Relaxed structures: Y2AgGa9

One point defect at a time was put into Y2AgGa9: Ga vacancy (site 1 of 4); Ag-on-Y antisite; H interstitial. The perfect cell has 24 atoms. Its lattice was held, and the atoms relaxed.

Y2AgGa9 (P4/mmm), relaxed in PBEsol:
{"group": "P4/mmm", "cell": {"a": 4.191, "c": 12.415}, "sites": [["Ag", "1a", 0, 0, 0], ["Ga", "1c", 0.5, 0.5, 0], ["Ga", "2e", 0, 0.5, 0.5], ["Ga", "2h", 0.5, 0.5, 0.346], ["Ga", "4i", 0, 0.5, 0.1511], ["Y", "2g", 0, 0, 0.326]]}

A neutral Ga vacancy (site 1 of 4) in Y2AgGa9 (P4/mmm), 24-atom cell, relaxed in PBEsol:
{"group": "I4/mmm", "cell": {"a": 5.927, "c": 24.83}, "sites": [["Ag", "4c", 0, 0.5, 0], ["Ga", "2b", 0, 0, 0.5], ["Ga", "4e", 0, 0, 0.1732], ["Ga", "4e", 0, 0, 0.3432], ["Ga", "8f", 0.25, 0.25, 0.25], ["Ga", "16m", 0.2385, 0.2385, 0.0723], ["Y", "8g", 0, 0.5, 0.1619]]}

A neutral Ag-on-Y antisite in Y2AgGa9 (P4/mmm), 24-atom cell, relaxed in PBEsol:
24
Lattice="-4.191 4.191 0 -4.191 -4.191 0 4.191 0 12.4148" pbc="T T T"
Ga -6.222 2.022 0.026
Ga -2.036 2.027 0.053
Ag -4.181 -0.02 0.411
Ga -4.107 -2.298 1.882
Ga -1.902 -0.093 1.882
Ga -6.43 -0.03 1.942
Ga -4.17 2.229 1.942
Y -4.149 -0.052 3.983
Ga -2.06 -2.141 4.121
Ag -0.874 0.865 4.134
Ga -2.745 2.735 4.176
Ga -4.034 -2.13 6.232
Ga -2.071 -0.166 6.232
Ga -6.231 0.043 6.204
Ga -4.244 2.03 6.204
Ga -2.028 2.019 8.012
Ga -2.022 -2.179 8.256
Y 0.073 -0.083 8.347
Y -4.118 -0.082 8.492
Ga 0.073 -2.033 10.573
Ga -1.886 -0.083 10.579
Ga 2.024 -0.083 10.573
Ga 0.074 1.877 10.579
Ag -4.133 -0.067 12.087

A neutral Ag-on-Y antisite in Y2AgGa9 (P4/mmm), 24-atom cell, relaxed in r2SCAN:
24
Lattice="-4.211 4.211 0 -4.211 -4.211 0 4.211 0 12.6209" pbc="T T T"
Ga -6.25 2.03 0.025
Ga -2.042 2.032 0.067
Ag -4.212 -0.008 0.534
Ga -4.114 -2.341 1.907
Ga -1.879 -0.106 1.907
Ga -6.491 -0.039 1.981
Ga -4.182 2.271 1.981
Y -4.178 -0.043 4.038
Ga -2.08 -2.14 4.195
Ag -0.915 0.905 4.2
Ga -2.77 2.761 4.256
Ga -2.06 -4.151 6.287
Ga -0.069 -2.16 6.287
Ga -4.03 -2.147 6.325
Ga -2.074 -0.19 6.325
Ga -2.036 2.027 8.019
Ga -2.025 -2.196 8.328
Y 0.076 -0.086 8.498
Y -4.133 -0.087 8.65
Ga 0.079 -2.018 10.781
Ga -1.857 -0.099 10.8
Ga 2.009 -0.088 10.781
Ga 0.09 1.847 10.8
Ag -4.155 -0.066 12.219

A neutral H interstitial in Y2AgGa9 (P4/mmm), 24-atom cell, relaxed in PBEsol:
25
Lattice="-4.191 4.191 0 -4.191 -4.191 0 4.191 0 12.4148" pbc="T T T"
Ag -4.185 4.076 0.233
Ga -4.184 -1.946 1.493
Ga -2.213 -0.207 1.746
Ga -6.126 0.067 1.732
Ga -3.97 1.88 1.826
H -4.968 -2.21 3.223
Y -0.008 -0.024 3.85
Y -4.214 -0.188 3.991
Ga -2.045 -2.194 4.086
Ga -2.233 1.988 4.357
Ga -4.058 -2.238 6.131
Ga -0.141 -2.147 6.098
Ga -2.035 -0.098 6.09
Ga -2.128 4.104 6.1
Ga -2.05 2.013 7.94
Ga -2.076 -2.181 8.115
Y -4.15 -0.067 8.165
Y 0.036 -0.099 8.324
Ga -0.28 2.171 10.313
Ga 0.428 -2.308 10.373
Ga -2.214 -0.382 10.409
Ga 2.324 0.232 10.389
Ag 0.061 -0.038 11.763
Ga -1.954 1.988 12.316
Ga 2.089 2 12.329

A neutral H interstitial in Y2AgGa9 (P4/mmm), 24-atom cell, relaxed in r2SCAN:
25
Lattice="-4.211 4.211 0 -4.211 -4.211 0 4.211 0 12.6209" pbc="T T T"
Ag -0.001 -0.077 0.348
Ga -4.283 -1.833 1.473
Ga -2.245 -0.249 1.788
Ga -6.147 0.137 1.796
Ga -3.987 1.864 1.857
H -4.937 -2.218 3.232
Y 0.004 -0.034 3.926
Y -4.214 -0.2 4.076
Ga -2.038 -2.218 4.206
Ga -2.219 1.988 4.407
Ga -4.066 -2.263 6.244
Ga -0.133 -2.163 6.205
Ga -2.028 -0.081 6.204
Ga -2.13 4.089 6.212
Ga -2.056 2.015 8.05
Ga -2.078 -2.202 8.182
Y -4.161 -0.082 8.308
Y 0.04 -0.104 8.489
Ga 0.609 -2.376 10.52
Ga 2.399 0.434 10.545
Ga -0.492 2.233 10.484
Ga -2.283 -0.585 10.581
Ag 0.065 -0.049 11.762
Ga -1.987 1.987 12.577
Ga 2.048 1.987 12.599
